Relaxed structures: Si3CO8

In Si3CO8, every Si atom was replaced by Ge or Sn. Each began in the structure of Si3CO8, and the atoms and the lattice relaxed within its symmetry.

Ge3CO8 (C2), held on the lattice of Si3CO8, relaxed in PBEsol:
{"group": "C2", "cell": {"a": 6.569, "b": 6.56, "c": 6.519, "beta": 90.32}, "sites": [["C", "2b", 0, 0.6683, 0.5], ["Ge", "2a", 0, 0.3253, 0], ["Ge", "4c", 0.1738, 0.9952, 0.2786], ["O", "4c", 0.0057, 0.7858, 0.3231], ["O", "4c", 0.0081, 0.2012, 0.2377], ["O", "4c", 0.1725, 0.5444, 0.5048], ["O", "4c", 0.2176, 0.4766, 0.9654]]}
